CaAl3 (Fm-3m)

CaAl3 was modelled from CaMg3 (I4/mmm) by replacing Mg by Al.

We optimised the atoms and lattice with plane-wave r2SCAN in VASP, keeping the symmetry. For comparison we relaxed it with PBEsol (VASP), the machine-learned potential PET-OMAD-S and MS-B86bl (VASP).

Computing times, on virtual CPUs of a shared Intel Xeon server
Method | k-points | One run
r2SCAN (VASP) | 9×9×9 | 58 s on 1 CPU
PBEsol (VASP) | 9×9×9 | 18 s on 1 CPU
MS-B86bl (VASP) | 9×9×9 | 89 s on 1 CPU
HSE06 (VASP) | 8×8×8 | 7.1 min on 4 CPUs
PET-OMAD-S | n/a | under 1 s on 1 CPU
One run is the wall time to compute the 4-atom cell from scratch, at fixed geometry with those k-points, plus any analysis of its bands, orbitals and charges, which differs between methods. HSE06 (VASP) takes its exact exchange from every second k-point along each axis.

A machine-learned potential finds that this structure, once disturbed, distorts and gains at least 193 meV per atom. The Fermi velocity is from interpolated bands, which at times puts it 10 to 20% too low. MS-B86bl is a meta-GGA “made simple”, meant for molecules on metals. The density of states is a broadened average over interpolated bands, and can be 20% or more from the value at the Fermi level itself.

The crystal is cubic (Fm-3m). Its primitive cell in POSCAR format:
CaAl3
1.0
-2.4204 2.4204 3.423
2.4204 -2.4204 3.423
2.4204 2.4204 -3.423
Al Ca
3 1
Direct
0.5 0.5 0
0.75 0.25 0.5
0.25 0.75 0.5
0 0 0

Formation energy (eV/atom): r2SCAN gives 0.043, PBEsol gives −0.003, PET-OMAD-S gives −0.028, MS-B86bl gives 0.078
Volume per atom (Å³): r2SCAN gives 20.05, PBEsol gives 19.86, PET-OMAD-S gives 19.66, MS-B86bl gives 20.88
Density of states at E_F (states/eV per atom): r2SCAN gives 0.55, PBEsol gives 0.60, MS-B86bl gives 0.60
Highest phonon at Γ (cm⁻¹): PBEsol gives 274, PET-OMAD-S gives 280
Mean Fermi velocity (10⁵ m/s): r2SCAN gives 8.5, PBEsol gives 7.9, MS-B86bl gives 8.0

It has no band gap in r2SCAN, and the states at the Fermi level are mainly Al p and Al s. It has none in HSE06 either. With 12×12×12 k-points in place of 9×9×9, r2SCAN gives a density of states at E_F of 0.48 states/eV per atom and a mean Fermi velocity of 9.3 × 10⁵ m/s.

At 0 K, PBEsol finds almost no stiffness against one strain. In r2SCAN it is unstable against its elements.